Crystal record: Mo2VSe6 (Cm)

The starting structure is that of MoSe2 (R3m), with 1/3 of the Mo replaced by V in one ordered arrangement.

Structure relaxed by rVV10 in our DFT code. Also run on that structure: r2SCAN+rVV10 (VASP).

Computing times, on virtual CPUs of a shared AMD EPYC server
Method | k-points | One run
rVV10 (our DFT code) | 9×9×9 | 2.5 min on 8 CPUs
r2SCAN+rVV10 (VASP) | 9×9×9 | not given
HSE06 (our DFT code) | 9×9×9 | 7.7 min on 16 CPUs
PBEsol+DMFT (w2dynamics) | 10×10×10 | not given
One run is the wall time to compute the 9-atom cell from scratch, at fixed geometry with those k-points, plus any analysis of its bands, orbitals and charges, which differs between methods. DMFT's k-points and times are for primitive cells, which can have fewer atoms, and one run covers its bands and all the iterations of its loop.

The density of states is a broadened average over interpolated bands, and can be 20% or more from the value at the Fermi level itself. Bulk Mo2VSe6 was computed with parallel spins. At its relaxed geometry under rVV10, one antiparallel start ends within 15 meV per magnetic atom, so the true order is left open. The geometry comes from the rVV10 functional, which tends to make lattice constants too large, by up to about 3%.

data_Mo2VSe6
_symmetry_space_group_name_H-M 'Cm'
_symmetry_Int_Tables_number 8
_cell_length_a 12.937
_cell_length_b 3.365
_cell_length_c 10.073
_cell_angle_alpha 90
_cell_angle_beta 120.5
_cell_angle_gamma 90
loop_
_atom_site_label
_atom_site_fract_x
_atom_site_fract_y
_atom_site_fract_z
V1 0.4428 0 0.8865
Se1 0.4401 0 0.1366
Se2 0.6666 0 0.0785
Se3 0.1058 0 0.4761
Se4 0.3399 0 0.4151
Se5 0.778 0 0.8092
Se6 0.0027 0 0.752
Mo1 0.1129 0 0.2269
Mo2 0.7765 0 0.5528

Property | rVV10 | r2SCAN+rVV10
Formation energy (eV/atom) | −0.597 | n/a
Spin moment per atom (μB) | 0.06 | 0.09
Volume per atom (Å³) | 20.99 | n/a
Density of states at E_F (states/eV per atom) | 0.39 | 0.19

It has no band gap in rVV10, and the states at the Fermi level are mainly Mo d, V d and Se p. Dynamical mean-field theory (PBEsol+DMFT in w2dynamics; U = 3.2 eV and J = 0.53 eV on Mo d; U = 4.9 eV and J = 0.64 eV on V d; a static U of 3 eV on Se p) describes the paramagnet at 600 K. Such results depend on U and J, and some true Mott insulators stay metals. The paramagnet is a Fermi liquid. It has a mass enhancement of 1.3 and no large unscreened d moment.